Relaxed structures: Hf2N2ClBr

In a sheet of Hf2N2ClBr, every Cl atom was replaced by F or I. Each began in the structure of Hf2N2ClBr, and the atoms and the in-plane lattice relaxed within its symmetry.

A sheet of Hf2N2ClBr, relaxed in PBE (GPAW):
6
Lattice="3.6198 0 0 -1.8099 3.1349 0 0 0 19.3651" pbc="T T F"
Cl 0 2.09 6.481
Hf 0 0 8.289
N 1.81 1.045 8.725
N 0 0 10.459
Hf 1.81 1.045 10.893
Br 0 2.09 12.89

A sheet of Hf2N2FBr, relaxed in PBE (GPAW):
6
Lattice="3.5909 0 0 -1.7954 3.1098 0 0 0 19.1815" pbc="T T F"
F 0 2.073 6.86
Hf 0 0 8.107
N 1.795 1.037 8.542
N 0 0 10.262
Hf 1.795 1.037 10.705
Br 0 2.073 12.71

A sheet of Hf2N2IBr, relaxed in PBE (GPAW):
6
Lattice="3.6788 0 0 -1.8394 3.1859 0 0 0 19.5475" pbc="T T F"
I 0 2.124 6.246
Hf 0 0 8.469
N 1.839 1.062 8.877
N 0 0 10.624
Hf 1.839 1.062 11.036
Br 0 2.124 13.013
